Monoclinic In3Se2S2 from first principles

The starting structure is a calculated one from the Alexandria database (agm003305020).

Method
The geometry is from r2SCAN (500 eV cutoff) under symmetry constraints. Values from the hybrid HSE06, PBEsol and the machine-learned potential PET-OMat-S follow a separate relaxation.

Computing times, on virtual CPUs of a shared AMD EPYC server
Method | k-points | One run
r2SCAN | 11×11×6 | 3.6 min on 1 CPU
PBEsol | 11×11×6 | 2.3 min on 1 CPU
r2SCAN+D3(BJ) | 11×11×6 | 73 s on 2 CPUs
HSE06 | 9×9×5 | 85 s on 8 CPUs
PET-OMat-S | n/a | under 1 s on 1 CPU
One run is the wall time to compute the 7-atom cell from scratch, at fixed geometry with those k-points, plus any analysis of its bands, orbitals and charges, which differs between methods.

The formation energy's elemental references include the S8 molecule. HSE06 tends to make a metal's bands too wide and its moments too large, so a GGA is often nearer to measurement. The density of states is a broadened average over interpolated bands, and can be 20% or more from the value at the Fermi level itself.

Properties
Property | Method and value
Formation energy (eV/atom) | r2SCAN gives −0.681, HSE06 gives −0.578, PBEsol gives −0.532, PET-OMat-S gives −0.498
Volume per atom (Å³) | r2SCAN gives 24.01, HSE06 gives 23.98, PBEsol gives 23.34, PET-OMat-S gives 24.90
Bulk modulus (GPa) | HSE06 gives 47, PBEsol gives 46, PET-OMat-S gives 38
Density of states at E_F (states/eV per atom) | r2SCAN gives 0.18, HSE06 gives 0.18, PBEsol gives 0.18
Shear modulus (GPa) | HSE06 gives 29, PBEsol gives 28, PET-OMat-S gives 24
Debye temperature from elasticity (K) | HSE06 gives 259, PBEsol gives 257, PET-OMat-S gives 236

It has no band gap in r2SCAN, and the states at the Fermi level are mainly In s and Se p. It has none in HSE06 either.

Stability
At 0 K, r2SCAN finds no imaginary vibration at the zone centre.

Structure
The crystal is monoclinic (C2/m). Its primitive cell in POSCAR format:
In3Se2S2
1.0
-1.943 -6.4565 -0.0185
1.943 -6.4565 -0.0185
0 0.9506 6.7027
S Se In
2 2 3
Direct
0.3687 0.3687 0.1112
0.6313 0.6313 0.8888
0.1245 0.1245 0.3791
0.8755 0.8755 0.6209
0 0 0
0.2561 0.2561 0.7497
0.7439 0.7439 0.2503